Relaxed structures: In4Ga2PAs5

Biaxial strain was applied to In4Ga2PAs5 in the (001) plane. Positive strain is tensile. Indices refer to the conventional cell of the ordered crystal (C2). On the tetragonal axes of the simpler crystal in which P and As aren't told apart, (001) is of the type {110}. The atoms and the rest of the lattice relaxed, so that the only stress is the imposed one.

In4Ga2PAs5 (C2), -0.75% biaxial strain in the (001) plane, relaxed in PBEsol (VASP):
{"group": "C2", "cell": {"a": 5.853, "b": 17.685, "c": 5.947, "beta": 90.14}, "sites": [["As", "2a", 0, 0.6757, 0], ["As", "2a", 0, 0, 0], ["As", "2b", 0, 0.1769, 0.5], ["As", "2b", 0, 0.4982, 0.5], ["As", "2b", 0, 0.8249, 0.5], ["Ga", "4c", 0.2445, 0.2519, 0.2436], ["In", "4c", 0.2461, 0.4106, 0.756], ["In", "4c", 0.2495, 0.5872, 0.2536], ["P", "2a", 0, 0.3249, 0]]}

In4Ga2PAs5 (C2), +0.75% biaxial strain in the (001) plane, relaxed in PBEsol (VASP):
{"group": "C2", "cell": {"a": 5.942, "b": 17.953, "c": 5.851, "beta": 90.14}, "sites": [["As", "2a", 0, 0.6756, 0], ["As", "2a", 0, 0.9999, 0], ["As", "2b", 0, 0.1766, 0.5], ["As", "2b", 0, 0.4984, 0.5], ["As", "2b", 0, 0.825, 0.5], ["Ga", "4c", 0.2444, 0.2518, 0.2436], ["In", "4c", 0.246, 0.4108, 0.7558], ["In", "4c", 0.2496, 0.5871, 0.2534], ["P", "2a", 0, 0.325, 0]]}

In4Ga2PAs5 (C2), +1.5% biaxial strain in the (001) plane, relaxed in PBEsol (VASP):
{"group": "C2", "cell": {"a": 5.986, "b": 18.086, "c": 5.803, "beta": 90.13}, "sites": [["As", "2a", 0, 0.6756, 0], ["As", "2a", 0, 0.9998, 0], ["As", "2b", 0, 0.1765, 0.5], ["As", "2b", 0, 0.4985, 0.5], ["As", "2b", 0, 0.8251, 0.5], ["Ga", "4c", 0.2444, 0.2518, 0.2436], ["In", "4c", 0.246, 0.4108, 0.7557], ["In", "4c", 0.2496, 0.5871, 0.2532], ["P", "2a", 0, 0.3251, 0]]}

In4Ga2PAs5 (C2), +1.5% biaxial strain in the (001) plane, other dimensions held, relaxed in PBEsol (VASP):
{"group": "C2", "cell": {"a": 5.986, "b": 18.086, "c": 5.898, "beta": 90.16}, "sites": [["As", "2a", 0, 0.6755, 0], ["As", "2a", 0, 0.9998, 0], ["As", "2b", 0, 0.1764, 0.5], ["As", "2b", 0, 0.4984, 0.5], ["As", "2b", 0, 0.8252, 0.5], ["Ga", "4c", 0.2444, 0.2518, 0.2437], ["In", "4c", 0.246, 0.4108, 0.7558], ["In", "4c", 0.2496, 0.5871, 0.2533], ["P", "2a", 0, 0.3251, 0]]}
